Computed properties of Ti2TaNbAl12 (P4/mmm)

The starting structure is that of TiTaAl6 (P4/mmm), with 1/2 of the Ta replaced by Nb in one ordered arrangement.

Method
The geometry is from r2SCAN (our DFT code, 500 eV cutoff) under symmetry constraints. Values from PBEsol (our DFT code), the machine-learned potential PET-OMat-S and the hybrid HSE06 (our DFT code) follow a separate relaxation.

Computing times, on virtual CPUs of a shared AMD EPYC server
Method | k-points | One run
r2SCAN (our DFT code) | 8×8×2 | 48 s on 1 CPU
r2SCAN (VASP) | 8×8×2 | not given
PBEsol (our DFT code) | 8×8×2 | 30 s on 1 CPU
r2SCAN+SOC (our DFT code) | 8×8×2 | 63 s on 2 CPUs
HSE06 (our DFT code) | 8×8×2 | 55 s on 4 CPUs
PET-OMat-S | n/a | under 1 s on 1 CPU
One run is the wall time to compute the 16-atom cell from scratch, at fixed geometry with those k-points, plus any analysis of its bands, orbitals and charges, which differs between methods.

HSE06 tends to make a metal's bands too wide and its moments too large, so a GGA is often nearer to measurement. The density of states is a broadened average over interpolated bands, and can be 20% or more from the value at the Fermi level itself.

Structure
The crystal is tetragonal (P4/mmm). Its primitive cell in fractional coordinates:
a, b, c = 3.826, 3.826, 17.141 Å; α, β, γ = 90°, 90°, 90°
Al 0.5 0.5 0
Al 0 0 0.25
Al 0 0.5 0.1254
Al 0.5 0 0.3739
Al 0.5 0 0.1254
Al 0 0.5 0.3739
Al 0.5 0.5 0.5
Al 0 0 0.75
Al 0 0.5 0.6261
Al 0.5 0 0.8746
Al 0.5 0 0.6261
Al 0 0.5 0.8746
Ti 0.5 0.5 0.2494
Ti 0.5 0.5 0.7506
Nb 0 0 0.5
Ta 0 0 0

Stability
At 0 K, PBEsol finds no imaginary vibration at the zone centre.

Properties
Property | r2SCAN | PBEsol | PET-OMat-S | HSE06
Formation energy (eV/atom) | −0.433 | −0.393 | −0.381 | −0.446
Bulk modulus (GPa) | n/a | 123 | 113 | 126
Density of states within 0.4 eV of E_F (states/eV per atom) | 0.29 | 0.31 | n/a | 0.24
Shear modulus (GPa) | n/a | 103 | 86 | 107